Relaxed structures from a DFT study of interstitial H in InSe (R3m)

They can include metastable forms and reference structures, such as a clean host or a free molecule. Learned potentials proposed many of the starting structures, and made any amorphous part.

A periodic cell (HIn24Se24, charge +1), relaxed in r2SCAN+rVV10:
49
Lattice="-8.0384 2.3205 -8.4174 -2.0096 -8.1217 -8.4174 -10.048 1.1602 8.4174" pbc="T T T"
In -10.045 -5.777 -14.149
Se -10.038 -3.49 -12.81
H -10.048 -5.679 -10.715
Se -6.011 -5.772 -9.743
Se -12.051 -2.289 -9.746
Se -8.03 -2.268 -9.737
Se -10.043 -5.755 -9.224
In -16.112 -4.621 -8.461
In -10.049 -1.144 -8.428
In -12.317 -4.476 -8.332
In -7.782 -4.459 -8.339
In -16.082 -4.613 -5.667
In -4.01 -4.628 -5.66
In -14.053 -1.118 -5.666
In -6.029 -1.118 -5.656
In -12.117 -4.582 -5.56
In -7.986 -4.582 -5.571
In -10.041 -1.142 -5.64
Se -10.046 -5.779 -4.441
Se -16.059 -2.29 -4.404
Se -4.018 -2.301 -4.401
Se -14.045 1.183 -4.362
Se -10.025 1.202 -4.406
Se -6.046 1.21 -4.394
Se -14.106 -5.792 -4.344
Se -5.994 -5.784 -4.343
Se -12.057 -2.255 -4.341
Se -8.025 -2.26 -4.341
Se -12.06 -4.623 -1.348
Se -8.038 -4.615 -1.305
Se -10.079 -1.161 -1.333
Se -2.045 -1.158 -1.31
Se -14.069 -1.131 -1.289
Se -6.013 -1.134 -1.346
Se -16.082 2.35 -1.35
Se -12.077 2.337 -1.325
In -12.075 -6.947 -0.091
In -14.034 -3.463 -0.036
In -10.073 -3.492 -0.036
In -6.021 -3.449 -0.047
In -8.052 -0.259 0.032
In -12.06 0.026 -0.018
In -4.026 0.034 -0.022
In -16.067 0.064 -0.031
In -10.047 -3.469 2.756
In -12.053 0.026 2.766
In -8.041 -0.024 2.805
In -4.021 0.04 2.767
Se -10.062 -1.158 4.05

A periodic cell (HIn24Se24, charge -1), relaxed in r2SCAN+rVV10:
49
Lattice="-8.0384 2.3205 -8.4174 -2.0096 -8.1217 -8.4174 -10.048 1.1602 8.4174" pbc="T T T"
In -9.983 -5.786 -14.073
Se -9.956 -3.505 -12.735
Se -6.005 -5.849 -9.791
Se -8.051 -2.251 -9.765
Se -9.954 -5.735 -9.688
Se -12.035 -2.285 -9.692
In -16.069 -4.652 -8.43
In -11.977 -4.62 -8.439
In -7.818 -4.512 -8.401
In -4.186 -4.504 -8.387
In -5.981 -1.322 -8.402
In -10.015 -1.129 -8.424
H -5.961 -3.49 -7.687
In -12.012 -4.62 -5.652
In -3.911 -4.653 -5.638
In -16.038 -4.626 -5.639
In -8.031 -4.645 -5.648
In -14.026 -1.124 -5.644
In -9.994 -1.14 -5.637
In -5.972 -1.119 -5.645
Se -14.018 -5.785 -4.376
Se -5.978 -5.775 -4.385
Se -16.026 -2.294 -4.37
Se -12.017 -2.294 -4.373
Se -7.984 -2.309 -4.378
Se -3.965 -2.31 -4.37
Se -14.024 1.201 -4.384
Se -10 1.185 -4.375
Se -10.041 -5.787 -4.333
Se -5.975 1.197 -4.329
Se -13.967 -1.099 -1.369
Se -12.095 -4.602 -1.264
Se -8.031 -4.638 -1.271
Se -6.006 -1.157 -1.282
Se -9.992 -1.138 -1.277
Se -1.965 -1.138 -1.278
Se -16.043 2.286 -1.254
Se -12.005 2.366 -1.276
In -11.994 -6.923 -0.033
In -10.074 -3.48 -0.029
In -6.024 -3.473 -0.009
In -12.012 0.033 -0.03
In -3.987 0.013 -0.03
In -7.994 0.072 -0.028
In -10.015 -3.471 2.765
In -12.025 0.015 2.759
In -8.009 0.041 2.762
In -3.968 0.035 2.756
Se -10.008 -1.142 4.036

A periodic cell (HIn24Se24, atomic moments summing to 0.6 μB), relaxed in r2SCAN+rVV10:
49
Lattice="-8.0384 2.3205 -8.4174 -2.0096 -8.1217 -8.4174 -10.048 1.1602 8.4174" pbc="T T T"
In -10.003 -5.796 -14.076
Se -9.979 -3.497 -12.772
Se -6.018 -5.835 -9.777
Se -8.05 -2.264 -9.767
Se -9.948 -5.734 -9.686
Se -12.032 -2.286 -9.698
In -16.048 -4.636 -8.427
In -11.982 -4.616 -8.444
In -7.855 -4.522 -8.416
In -4.179 -4.503 -8.416
In -5.983 -1.315 -8.434
In -10.019 -1.123 -8.432
H -5.95 -3.465 -7.547
In -12.008 -4.62 -5.653
In -16.03 -4.619 -5.633
In -8.014 -4.637 -5.629
In -3.944 -4.636 -5.632
In -14.028 -1.13 -5.638
In -10.009 -1.138 -5.642
In -5.978 -1.148 -5.65
Se -14.011 -5.779 -4.372
Se -5.98 -5.789 -4.391
Se -16.029 -2.297 -4.359
Se -12.017 -2.302 -4.372
Se -7.992 -2.305 -4.384
Se -3.962 -2.303 -4.386
Se -14.032 1.195 -4.378
Se -10.006 1.179 -4.366
Se -5.983 1.178 -4.365
Se -10.029 -5.792 -4.341
Se -13.968 -1.098 -1.37
Se -8.024 -4.632 -1.281
Se -6.001 -1.156 -1.291
Se -9.988 -1.138 -1.286
Se -1.969 -1.137 -1.298
Se -12.003 2.365 -1.284
Se -12.099 -4.588 -1.237
Se -16.037 2.292 -1.233
In -12.013 -6.927 -0.033
In -10.049 -3.471 -0.025
In -6.016 -3.47 -0.01
In -12 0.036 -0.031
In -3.985 0.004 -0.029
In -7.989 0.063 -0.035
In -10.003 -3.47 2.768
In -12.004 0.029 2.76
In -8.003 0.033 2.758
In -3.975 0.009 2.758
Se -10 -1.143 4.035

A periodic cell (HIn24Se24, charge +1), relaxed in r2SCAN+rVV10:
49
Lattice="-8.0384 2.3205 -8.4174 -2.0096 -8.1217 -8.4174 -10.048 1.1602 8.4174" pbc="T T T"
In -10.294 -5.686 -14.138
Se -10.048 -3.481 -12.758
Se -8.075 -2.358 -9.757
Se -10.046 -5.825 -9.717
Se -6.05 -5.815 -9.693
Se -12.073 -2.324 -9.709
In -12.061 -4.651 -8.453
In -16.042 -4.626 -8.518
In -10.053 -1.165 -8.462
In -8.061 -4.65 -8.425
In -6.043 -1.465 -5.764
In -12.019 -4.654 -5.658
In -4.013 -4.652 -5.653
In -15.819 -4.507 -5.747
In -10.042 -1.167 -5.675
In -14.052 -1.121 -5.654
In -8.06 -4.677 -5.635
Se -6.016 1.135 -4.856
Se -14.032 -5.814 -4.36
Se -6.02 -5.801 -4.372
Se -16.057 -2.307 -4.361
Se -12.048 -2.323 -4.402
Se -8.058 -2.343 -4.357
Se -4.012 -2.335 -4.361
Se -10.05 -5.823 -4.345
Se -10.074 1.133 -4.342
Se -14.085 1.162 -4.339
H -6.016 1.073 -3.366
Se -12.064 -4.632 -1.329
Se -8.044 -4.619 -1.322
Se -14.051 -1.184 -1.342
Se -10.054 -1.173 -1.285
Se -2.051 -1.168 -1.32
Se -6.044 -1.137 -1.295
Se -12.042 2.303 -1.334
Se -16.092 2.313 -1.248
In -16.091 -0.068 -0.117
In -14.064 -3.485 -0.037
In -10.06 -3.496 -0.025
In -6.041 -3.47 -0.031
In -12.071 -0.006 -0.039
In -8.059 -0.007 0.001
In -4.035 -0.012 0.004
In -12.065 -0.005 2.749
In -10.049 -3.499 2.763
In -8.057 -0.014 2.785
In -4.054 -0.009 2.794
Se -10.071 -1.181 4.041
In -10.105 1.177 8.338

A periodic cell (HIn24Se24, charge +1), relaxed in r2SCAN+rVV10:
49
Lattice="-8.0384 2.3205 -8.4174 -2.0096 -8.1217 -8.4174 -10.048 1.1602 8.4174" pbc="T T T"
H -9.982 -5.791 -15.384
In -10.014 -5.786 -13.472
Se -10.005 -3.336 -12.727
Se -10.019 -5.783 -9.717
Se -6.002 -5.783 -9.72
Se -12.042 -2.311 -9.713
Se -8.006 -2.306 -9.716
In -16.017 -4.598 -8.427
In -12.036 -4.63 -8.441
In -8.01 -4.626 -8.437
In -10.026 -1.195 -8.433
In -12.024 -4.634 -5.655
In -10.021 -1.199 -5.653
In -16.008 -4.593 -5.644
In -8.015 -4.628 -5.644
In -4.028 -4.62 -5.648
In -6.011 -1.176 -5.648
In -14.035 -1.145 -5.643
Se -14.026 -5.793 -4.375
Se -10.017 -5.785 -4.37
Se -6.004 -5.783 -4.352
Se -12.033 -2.319 -4.371
Se -8.007 -2.311 -4.355
Se -3.989 -2.308 -4.379
Se -14.047 1.178 -4.378
Se -16.036 -2.298 -4.346
Se -10.131 1.108 -4.322
Se -5.878 1.116 -4.299
Se -8.006 -4.622 -1.304
Se -12.023 -4.537 -1.318
Se -6.007 -1.152 -1.29
Se -2.058 -1.193 -1.313
Se -14.046 -1.148 -1.288
Se -10.022 -1.145 -1.299
Se -15.965 2.298 -1.332
Se -12.034 2.334 -1.294
In -14.072 -3.457 -0.011
In -6.001 -3.468 -0.011
In -9.979 -3.445 -0.011
In -16.054 -0.008 -0.01
In -12.031 0.013 -0.023
In -8.017 0.014 -0.026
In -4.03 0.037 -0.015
In -9.968 -3.44 2.771
In -12.029 0.013 2.759
In -8.013 0.028 2.76
In -4.032 0.045 2.765
Se -10.012 -1.129 4.045
In -10.014 1.174 7.986

A periodic cell (HIn24Se24, atomic moments summing to 0.6 μB), relaxed in r2SCAN+rVV10:
49
Lattice="-8.0384 2.3205 -8.4174 -2.0096 -8.1217 -8.4174 -10.048 1.1602 8.4174" pbc="T T T"
In -10.046 -5.774 -14.063
Se -10.03 -3.442 -12.818
Se -10.073 -5.77 -9.739
Se -6.054 -5.734 -9.742
Se -12.085 -2.303 -9.729
Se -8.082 -2.29 -9.732
In -16.112 -4.621 -8.484
In -12.089 -4.627 -8.458
In -8.073 -4.597 -8.456
In -6.073 -1.143 -8.454
In -10.106 -1.114 -8.432
H -12.14 0.076 -6.663
In -16.074 -4.593 -5.692
In -12.069 -4.638 -5.671
In -8.03 -4.649 -5.663
In -4.042 -4.642 -5.658
In -6.059 -1.148 -5.661
In -13.896 -1.03 -5.726
In -12.064 2.106 -5.725
In -10.113 -1.121 -5.648
Se -6.032 -5.885 -4.468
Se -16.004 -2.26 -4.471
Se -14.089 -5.789 -4.407
Se -10.06 -5.785 -4.394
Se -12.06 -2.346 -4.358
Se -8.051 -2.329 -4.4
Se -4.045 -2.316 -4.392
Se -6.007 1.186 -4.402
Se -14.131 1.209 -4.348
Se -10.015 1.172 -4.345
Se -8.079 -4.636 -1.37
Se -12.09 -4.623 -1.306
Se -14.103 -1.128 -1.32
Se -10.083 -1.141 -1.314
Se -6.066 -1.121 -1.318
Se -2.022 -1.135 -1.31
Se -16.122 2.338 -1.313
Se -12.082 2.338 -1.325
In -10.062 -3.47 -0.056
In -6.075 -3.462 -0.093
In -4.041 0.042 -0.085
In -12.082 -6.932 -0.017
In -14.087 -3.44 -0.033
In -12.096 0.023 -0.043
In -8.079 0.041 -0.043
In -10.019 -3.463 2.735
In -12.092 0.009 2.747
In -8.068 0.026 2.743
Se -10.075 -1.144 4.01

A periodic cell (HIn24Se24, atomic moments summing to 0.6 μB), relaxed in r2SCAN+rVV10:
49
Lattice="-8.0384 2.3205 -8.4174 -2.0096 -8.1217 -8.4174 -10.048 1.1602 8.4174" pbc="T T T"
In -10.013 -5.815 -14.071
Se -10.008 -3.49 -12.798
Se -12.055 -2.303 -9.759
Se -7.97 -2.285 -9.761
Se -10.045 -5.806 -9.734
Se -6.101 -5.748 -9.652
In -16.024 -4.634 -8.47
In -10.017 -1.19 -8.511
In -11.978 -4.583 -8.434
In -8.195 -4.517 -8.375
H -9.904 -3.415 -7.192
In -3.984 -4.654 -5.657
In -16.023 -4.641 -5.678
In -11.975 -4.626 -5.655
In -9.992 -1.305 -5.737
In -14.036 -1.157 -5.667
In -5.975 -1.147 -5.655
In -11.999 2.286 -5.656
In -7.973 -4.659 -5.605
Se -5.949 -5.854 -4.35
Se -14.026 -5.8 -4.391
Se -10.006 -5.828 -4.382
Se -16.042 -2.324 -4.398
Se -12.023 -2.313 -4.389
Se -7.974 -2.324 -4.378
Se -3.968 -2.324 -4.392
Se -9.995 1.079 -4.436
Se -14.031 1.152 -4.383
Se -5.971 1.171 -4.387
Se -12.059 -4.63 -1.306
Se -8.022 -4.626 -1.307
Se -14.041 -1.152 -1.294
Se -10.027 -1.165 -1.315
Se -5.999 -1.146 -1.311
Se -1.991 -1.12 -1.302
Se -16.044 2.343 -1.305
Se -11.998 2.343 -1.313
In -12.029 -6.947 -0.029
In -14.084 -3.482 -0.031
In -10.044 -3.481 -0.035
In -6.009 -3.462 -0.039
In -16.038 0.03 -0.023
In -12.026 0.025 -0.049
In -8.02 -0.005 -0.042
In -4.005 0.036 -0.026
In -12.02 0.012 2.741
In -8.001 -0.018 2.745
In -10.021 -3.484 2.754
Se -10.019 -1.161 4.022

A periodic cell (HIn24Se24, charge -1), relaxed in r2SCAN+rVV10:
49
Lattice="-8.0384 2.3205 -8.4174 -2.0096 -8.1217 -8.4174 -10.048 1.1602 8.4174" pbc="T T T"
In -9.971 -5.749 -14.063
Se -9.911 -3.434 -12.849
Se -10.006 -5.738 -9.752
Se -6.004 -5.818 -9.691
Se -12.023 -2.33 -9.695
Se -7.995 -2.324 -9.693
In -20.056 -4.641 -8.433
In -16.032 -4.634 -8.426
In -11.996 -4.629 -8.399
In -8.007 -4.646 -8.414
In -14.038 -1.167 -8.351
In -10.02 -1.182 -8.421
In -3.91 -4.661 -5.659
In -16.022 -4.658 -5.644
In -11.936 -4.696 -5.609
In -8.01 -4.705 -5.627
In -14.025 -1.171 -5.587
In -10 -1.181 -5.632
In -5.996 -1.184 -5.65
In -11.987 2.298 -5.636
Se -9.963 -5.914 -4.385
Se -14.012 -5.823 -4.394
Se -5.935 -5.811 -4.396
Se -7.985 -2.358 -4.378
Se -3.979 -2.333 -4.394
Se -5.977 1.136 -4.386
Se -9.952 1.157 -4.386
Se -16.01 -2.381 -4.325
Se -11.96 -2.373 -4.341
Se -13.943 1.148 -4.307
Se -12.075 -4.687 -1.368
Se -7.982 -4.637 -1.268
Se -14.027 -1.168 -1.282
Se -9.999 -1.155 -1.301
Se -1.978 -1.178 -1.268
Se -16.026 2.313 -1.279
Se -11.998 2.327 -1.259
Se -5.998 -1.183 -1.243
In -10.077 -3.517 -0.069
In -14.023 -3.503 -0.026
In -16.037 -0.006 -0.01
In -12.002 -0.011 -0.023
In -3.986 -0.016 0.001
In -8.008 0.077 -0.032
H -8.059 -2.302 1.998
In -9.764 -3.355 2.667
In -7.976 -0.293 2.698
In -12.008 -0.021 2.761
Se -10.053 -1.142 4.106

A periodic cell (HIn24Se24, charge -1), relaxed in r2SCAN+rVV10:
49
Lattice="-8.0384 2.3205 -8.4174 -2.0096 -8.1217 -8.4174 -10.048 1.1602 8.4174" pbc="T T T"
Se -10.09 -3.633 -12.866
Se -10.081 -5.812 -9.707
Se -6.056 -5.809 -9.7
Se -12.095 -2.337 -9.735
Se -8.077 -2.324 -9.683
In -16.127 -4.667 -8.443
In -12.095 -4.638 -8.446
In -8.071 -4.648 -8.438
In -10.079 -1.168 -8.389
H -7.992 0.04 -6.498
In -8.057 1.957 -5.797
In -16.105 -4.673 -5.659
In -8.068 -4.677 -5.658
In -12.101 -4.649 -5.661
In -14.1 -1.186 -5.676
In -6.18 -1.117 -5.699
In -4.005 -4.684 -5.644
In -10.045 -1.167 -5.634
Se -14.091 -5.851 -4.405
Se -10.091 -5.834 -4.402
Se -6.054 -5.837 -4.406
Se -8.08 -2.384 -4.352
Se -4.086 -2.37 -4.392
Se -16.113 -2.337 -4.414
Se -12.118 -2.345 -4.385
Se -14.116 1.137 -4.408
Se -10.122 1.138 -4.348
Se -5.995 1.144 -4.329
Se -12.094 -4.576 -1.382
Se -14.084 -1.19 -1.356
Se -8.075 -4.663 -1.292
Se -10.075 -1.163 -1.3
Se -6.067 -1.168 -1.292
Se -2.043 -1.185 -1.293
Se -16.11 2.304 -1.314
Se -12.093 2.304 -1.287
In -12.09 -6.88 -0.089
In -14.085 -3.472 -0.019
In -10.093 -3.492 -0.035
In -6.051 -3.502 -0.04
In -16.078 -0.013 -0.025
In -12.114 -0.032 -0.033
In -8.077 -0.009 -0.021
In -4.04 -0.018 -0.032
In -4.051 -0.035 2.75
In -10.147 -3.571 2.752
In -12.148 -0.066 2.758
In -8.109 -0.042 2.757
Se -10.11 -1.223 4.003

A periodic cell (HIn24Se24, atomic moments summing to 0.7 μB), relaxed in r2SCAN+rVV10:
49
Lattice="-8.0384 2.3205 -8.4174 -2.0096 -8.1217 -8.4174 -10.048 1.1602 8.4174" pbc="T T T"
H -10.012 -5.79 -15.365
In -10.001 -5.776 -13.443
Se -10.014 -3.26 -12.609
Se -10.009 -5.778 -9.709
Se -5.982 -5.791 -9.692
Se -12.05 -2.313 -9.699
Se -8.002 -2.297 -9.686
In -16.067 -4.63 -8.428
In -12.029 -4.625 -8.433
In -7.992 -4.625 -8.432
In -14.054 -1.158 -8.421
In -10.034 -1.145 -8.443
In -12.01 -4.626 -5.654
In -3.968 -4.643 -5.654
In -6.01 -1.108 -5.654
In -16.063 -4.63 -5.632
In -7.994 -4.621 -5.649
In -14.039 -1.151 -5.643
In -10.031 -1.138 -5.647
Se -14.018 -5.788 -4.401
Se -9.999 -5.772 -4.374
Se -5.983 -5.8 -4.392
Se -16.054 -2.305 -4.369
Se -12.029 -2.316 -4.379
Se -8.006 -2.295 -4.389
Se -4.014 -2.314 -4.421
Se -14.047 1.182 -4.403
Se -10.174 1.076 -4.212
Se -5.821 1.077 -4.181
Se -12.022 -4.508 -1.42
Se -2.1 -1.231 -1.441
Se -15.944 2.291 -1.427
Se -8.024 -4.631 -1.28
Se -10.017 -1.152 -1.281
Se -6.012 -1.158 -1.271
Se -14.051 -1.145 -1.273
Se -12.031 2.343 -1.271
In -14.015 -3.474 -0.022
In -10.035 -3.475 -0.013
In -12.03 0.012 -0.022
In -8.016 0.016 -0.02
In -3.976 -0.007 -0.033
In -16.048 0.054 -0.021
In -10.03 -3.465 2.782
In -12.037 0.008 2.759
In -8.01 0.041 2.757
In -3.974 -0.004 2.761
Se -10.004 -1.124 4.025
In -10.04 1.164 7.983

A periodic cell (HIn64Se64, charge +1), relaxed in r2SCAN+rVV10:
129
Lattice="-16.0767 0 0 -8.0384 -13.9229 0 -8.0384 -4.641 16.8348" pbc="T T T"
H -24.091 -13.923 1.44
In -20.047 -13.891 2.762
In -16.073 -13.915 2.763
In -12.102 -13.89 2.758
In -22.053 -10.411 2.761
In -18.074 -10.433 2.765
In -14.076 -10.435 2.766
In -10.096 -10.419 2.761
In -20.089 -6.96 2.763
In -16.076 -6.97 2.766
In -12.059 -6.96 2.764
In -8.04 -6.954 2.763
In -18.082 -3.535 2.757
In -14.071 -3.529 2.761
In -10.043 -3.483 2.764
In -6.034 -3.482 2.764
In -24.113 -13.921 3.344
Se -16.076 -11.601 4.042
Se -18.086 -8.119 4.041
Se -14.065 -8.119 4.04
Se -10.05 -8.115 4.039
Se -6.026 -8.108 4.04
Se -12.053 -4.644 4.04
Se -8.038 -4.639 4.042
Se -4.024 -4.643 4.04
Se -10.036 -1.161 4.039
Se -6.033 -1.16 4.039
Se -20.084 -11.594 4.056
Se -12.068 -11.595 4.057
Se -8.034 -11.468 4.087
Se -16.076 -4.651 4.056
Se -13.949 -1.223 4.091
Se -2.124 -1.226 4.084
Se -24.114 -13.921 7.12
Se -20.092 -13.92 7.129
Se -16.077 -13.919 7.119
Se -12.06 -13.921 7.127
Se -22.103 -10.439 7.127
Se -18.084 -10.44 7.122
Se -14.069 -10.44 7.12
Se -10.05 -10.439 7.13
Se -20.093 -6.962 7.12
Se -16.077 -6.963 7.119
Se -12.059 -6.961 7.12
Se -8.038 -6.961 7.119
Se -18.087 -3.482 7.127
Se -14.067 -3.483 7.131
Se -10.049 -3.479 7.117
Se -6.028 -3.479 7.121
In -22.099 -12.758 8.397
In -18.08 -12.757 8.396
In -14.072 -12.757 8.395
In -10.054 -12.759 8.396
In -20.09 -9.279 8.395
In -16.075 -9.28 8.396
In -12.064 -9.278 8.395
In -8.037 -9.277 8.397
In -18.084 -5.806 8.394
In -14.069 -5.808 8.396
In -10.048 -5.8 8.387
In -6.027 -5.802 8.388
In -16.078 -2.325 8.396
In -12.053 -2.32 8.396
In -8.04 -2.317 8.388
In -4.021 -2.32 8.396
In -28.13 -16.24 11.181
In -24.115 -16.241 11.182
In -20.094 -16.24 11.181
In -16.077 -16.239 11.173
In -26.123 -12.762 11.182
In -22.104 -12.761 11.182
In -18.084 -12.759 11.18
In -14.065 -12.758 11.18
In -24.112 -9.281 11.182
In -20.092 -9.281 11.18
In -16.074 -9.28 11.183
In -12.06 -9.28 11.179
In -22.102 -5.802 11.172
In -18.082 -5.801 11.179
In -14.068 -5.803 11.18
In -10.048 -5.8 11.172
Se -16.074 -13.922 12.449
Se -10.048 -10.439 12.449
Se -20.094 -6.959 12.449
Se -12.055 -6.96 12.45
Se -8.037 -6.956 12.449
Se -14.065 -3.481 12.449
Se -10.043 -3.482 12.449
Se -6.03 -3.482 12.446
Se -24.114 -13.922 12.451
Se -20.093 -13.921 12.452
Se -12.057 -13.921 12.452
Se -22.102 -10.44 12.452
Se -18.085 -10.441 12.454
Se -14.066 -10.441 12.456
Se -16.076 -6.96 12.456
Se -18.085 -3.481 12.452
Se -28.127 -16.238 15.528
Se -24.114 -16.242 15.536
Se -20.104 -16.238 15.526
Se -16.076 -16.146 15.512
Se -26.125 -12.761 15.536
Se -22.105 -12.761 15.538
Se -18.089 -12.757 15.537
Se -14.066 -12.753 15.538
Se -24.114 -9.29 15.527
Se -20.093 -9.286 15.539
Se -16.079 -9.282 15.535
Se -12.066 -9.284 15.535
Se -22.019 -5.848 15.505
Se -18.079 -5.802 15.54
Se -14.074 -5.804 15.536
Se -10.13 -5.849 15.512
In -8.035 -4.641 16.383
In -28.093 -18.539 16.816
In -20.138 -18.539 16.813
In -30.102 -15.056 16.816
In -26.114 -15.076 16.811
In -22.114 -15.077 16.812
In -18.128 -15.06 16.816
In -24.115 -11.611 16.812
In -20.099 -11.603 16.814
In -16.079 -11.596 16.814
In -12.053 -11.601 16.812
In -26.126 -8.171 16.813
In -22.107 -8.165 16.816
In -18.083 -8.124 16.814
In -14.075 -8.125 16.814
In -16.074 -4.634 16.813

A periodic cell (HIn64Se64, charge -1), relaxed in r2SCAN+rVV10:
129
Lattice="-16.0767 0 0 -8.0384 -13.9229 0 -8.0384 -4.641 16.8348" pbc="T T T"
In -24.109 -13.917 2.771
In -20.101 -13.917 2.769
In -16.076 -13.922 2.763
In -12.057 -13.922 2.762
In -22.105 -10.448 2.771
In -18.094 -10.445 2.771
In -14.066 -10.445 2.769
In -10.04 -10.445 2.77
In -20.095 -6.959 2.763
In -16.079 -6.958 2.768
In -12.053 -6.958 2.769
In -8.037 -6.959 2.762
In -18.086 -3.479 2.762
In -14.066 -3.47 2.77
In -10.046 -3.479 2.762
In -6.028 -3.479 2.764
Se -20.099 -11.603 4.048
Se -16.081 -11.605 4.032
Se -12.053 -11.605 4.033
Se -8.036 -11.602 4.049
Se -18.09 -8.123 4.033
Se -14.067 -8.121 4.034
Se -10.042 -8.122 4.032
Se -6.028 -8.122 4.031
Se -16.077 -4.635 4.032
Se -12.056 -4.634 4.032
Se -8.037 -4.639 4.034
Se -4.019 -4.639 4.034
Se -14.067 -1.155 4.046
Se -10.049 -1.158 4.031
Se -6.028 -1.16 4.035
Se -2.009 -1.159 4.031
Se -14.073 -10.517 7.048
Se -11.999 -6.921 7.049
Se -24.125 -13.919 7.149
Se -20.099 -13.922 7.147
Se -16.091 -13.931 7.137
Se -12.053 -13.929 7.139
Se -18.051 -10.415 7.133
Se -10.112 -10.406 7.142
Se -20.109 -6.963 7.138
Se -8.03 -6.963 7.14
Se -16.137 -6.928 7.057
Se -18.091 -3.471 7.138
Se -14.071 -3.524 7.133
Se -10.049 -3.468 7.137
Se -6.031 -3.479 7.143
Se -22.115 -10.436 7.151
In -12.054 -16.239 8.407
In -22.111 -12.76 8.404
In -14.073 -12.767 8.393
In -18.087 -12.715 8.387
In -10.059 -12.706 8.389
In -20.062 -9.3 8.389
In -8.094 -9.3 8.391
In -15.909 -9.188 8.423
In -12.268 -9.163 8.444
In -14.067 -5.986 8.418
In -18.092 -5.8 8.394
In -10.048 -5.797 8.393
In -6.031 -5.806 8.407
In -16.045 -2.341 8.389
In -12.096 -2.343 8.389
In -8.047 -2.317 8.406
H -14.06 -8.135 9.114
In -24.1 -16.251 11.18
In -28.128 -16.24 11.19
In -20.111 -16.25 11.18
In -16.082 -16.24 11.189
In -22.106 -12.763 11.191
In -26.121 -12.748 11.181
In -18.091 -12.748 11.179
In -14.068 -12.749 11.181
In -24.126 -9.292 11.183
In -20.084 -9.291 11.18
In -16.111 -9.306 11.181
In -12.01 -9.314 11.195
In -22.105 -5.806 11.19
In -18.074 -5.809 11.182
In -14.066 -5.766 11.179
In -10.062 -5.809 11.18
Se -16.07 -6.968 12.446
Se -12.064 -6.966 12.449
Se -24.12 -13.93 12.452
Se -20.091 -13.928 12.451
Se -16.079 -13.917 12.451
Se -12.058 -13.917 12.452
Se -26.089 -10.464 12.516
Se -18.113 -10.458 12.502
Se -22.104 -10.436 12.453
Se -14.07 -10.438 12.453
Se -20.092 -6.964 12.453
Se -8.043 -6.963 12.452
Se -18.081 -3.485 12.452
Se -14.067 -3.456 12.501
Se -10.053 -3.484 12.451
Se -6.029 -3.479 12.455
Se -28.136 -16.245 15.545
Se -24.118 -16.243 15.549
Se -20.095 -16.243 15.548
Se -16.077 -16.245 15.545
Se -26.125 -12.767 15.549
Se -22.106 -12.764 15.547
Se -18.088 -12.766 15.549
Se -14.067 -12.766 15.545
Se -24.112 -9.281 15.548
Se -20.099 -9.282 15.549
Se -16.076 -9.282 15.539
Se -12.059 -9.283 15.54
Se -22.107 -5.801 15.545
Se -18.088 -5.801 15.545
Se -14.068 -5.804 15.539
Se -10.047 -5.801 15.544
In -26.128 -15.087 16.82
In -22.106 -15.084 16.817
In -18.084 -15.086 16.819
In -14.068 -15.085 16.818
In -24.115 -11.603 16.816
In -20.096 -11.603 16.817
In -16.076 -11.601 16.811
In -12.058 -11.601 16.813
In -22.106 -8.118 16.82
In -18.084 -8.123 16.811
In -14.068 -8.122 16.812
In -10.05 -8.123 16.811
In -20.097 -4.641 16.816
In -16.075 -4.643 16.812
In -12.06 -4.644 16.811
In -8.039 -4.641 16.818
